Relaxed structures: MgGeN2

Biaxial strain was applied to MgGeN2 in the (10-10) plane. Positive strain is tensile. Indices refer to the conventional cell of the ordered crystal (R-3m). The atoms and the rest of the lattice relaxed, so that the only stress is the imposed one.

MgGeN2 (R-3m), relaxed in N12 (VASP):
{"group": "R-3m", "cell": {"a": 2.935, "c": 14.76}, "sites": [["Ge", "3a", 0, 0, 0], ["Mg", "3b", 0, 0, 0.5], ["N", "6c", 0, 0, 0.2585]]}

MgGeN2 (R-3m), -1.5% biaxial strain in the (10-10) plane, relaxed in r2SCAN (VASP):
{"group": "C2/m", "cell": {"a": 5.16, "b": 2.916, "c": 5.186, "beta": 109.78}, "sites": [["Ge", "2a", 0, 0, 0], ["Mg", "2d", 0, 0.5, 0.5], ["N", "4i", 0.2404, 0.5, 0.2252]]}

MgGeN2 (R-3m), -1.5% biaxial strain in the (10-10) plane, relaxed in PBEsol (Quantum ESPRESSO):
{"group": "C2/m", "cell": {"a": 5.17, "b": 2.921, "c": 5.206, "beta": 109.73}, "sites": [["Ge", "2a", 0, 0, 0], ["Mg", "2d", 0, 0.5, 0.5], ["N", "4i", 0.2402, 0.5, 0.2247]]}

MgGeN2 (R-3m), -1.5% biaxial strain in the (10-10) plane, relaxed in N12 (VASP):
{"group": "C2/m", "cell": {"a": 5.118, "b": 2.891, "c": 5.149, "beta": 109.74}, "sites": [["Ge", "2a", 0, 0, 0], ["Mg", "2d", 0, 0.5, 0.5], ["N", "4i", 0.2401, 0.5, 0.226]]}

MgGeN2 (R-3m), +1.5% biaxial strain in the (10-10) plane, relaxed in r2SCAN (VASP):
{"group": "C2/m", "cell": {"a": 5.098, "b": 3.005, "c": 5.295, "beta": 108.25}, "sites": [["Ge", "2a", 0, 0, 0], ["Mg", "2d", 0, 0.5, 0.5], ["N", "4i", 0.2419, 0.5, 0.2222]]}

MgGeN2 (R-3m), +1.5% biaxial strain in the (10-10) plane, relaxed in PBEsol (Quantum ESPRESSO):
{"group": "C2/m", "cell": {"a": 5.105, "b": 3.01, "c": 5.316, "beta": 108.21}, "sites": [["Ge", "2a", 0, 0, 0], ["Mg", "2d", 0, 0.5, 0.5], ["N", "4i", 0.2417, 0.5, 0.2216]]}

MgGeN2 (R-3m), +1.5% biaxial strain in the (10-10) plane, relaxed in N12 (VASP):
{"group": "C2/m", "cell": {"a": 5.052, "b": 2.979, "c": 5.255, "beta": 108.16}, "sites": [["Ge", "2a", 0, 0, 0], ["Mg", "2d", 0, 0.5, 0.5], ["N", "4i", 0.242, 0.5, 0.2229]]}

MgGeN2 (R-3m), +3% biaxial strain in the (10-10) plane, relaxed in r2SCAN (VASP):
{"group": "C2/m", "cell": {"a": 5.071, "b": 3.049, "c": 5.347, "beta": 107.4}, "sites": [["Ge", "2a", 0, 0, 0], ["Mg", "2d", 0, 0.5, 0.5], ["N", "4i", 0.2423, 0.5, 0.2207]]}

MgGeN2 (R-3m), +3% biaxial strain in the (10-10) plane, relaxed in PBEsol (Quantum ESPRESSO):
{"group": "C2/m", "cell": {"a": 5.078, "b": 3.054, "c": 5.369, "beta": 107.37}, "sites": [["Ge", "2a", 0, 0, 0], ["Mg", "2d", 0, 0.5, 0.5], ["N", "4i", 0.242, 0.5, 0.2201]]}

MgGeN2 (R-3m), +3% biaxial strain in the (10-10) plane, relaxed in N12 (VASP):
{"group": "C2/m", "cell": {"a": 5.024, "b": 3.023, "c": 5.307, "beta": 107.29}, "sites": [["Ge", "2a", 0, 0, 0], ["Mg", "2d", 0, 0.5, 0.5], ["N", "4i", 0.2426, 0.5, 0.2214]]}

MgGeN2 (R-3m), +3% biaxial strain in the (10-10) plane, other dimensions held, relaxed in r2SCAN (VASP):
{"group": "C2/m", "cell": {"a": 5.127, "b": 3.049, "c": 5.382, "beta": 108.52}, "sites": [["Ge", "2a", 0, 0, 0], ["Mg", "2d", 0, 0.5, 0.5], ["N", "4i", 0.243, 0.5, 0.2204]]}

MgGeN2 (R-3m), +3% biaxial strain in the (10-10) plane, other dimensions held, relaxed in PBEsol (Quantum ESPRESSO):
{"group": "C2/m", "cell": {"a": 5.136, "b": 3.054, "c": 5.403, "beta": 108.47}, "sites": [["Ge", "2a", 0, 0, 0], ["Mg", "2d", 0, 0.5, 0.5], ["N", "4i", 0.2428, 0.5, 0.2198]]}

MgGeN2 (R-3m), +3% biaxial strain in the (10-10) plane, other dimensions held, relaxed in N12 (VASP):
{"group": "C2/m", "cell": {"a": 5.083, "b": 3.023, "c": 5.343, "beta": 108.49}, "sites": [["Ge", "2a", 0, 0, 0], ["Mg", "2d", 0, 0.5, 0.5], ["N", "4i", 0.2435, 0.5, 0.221]]}
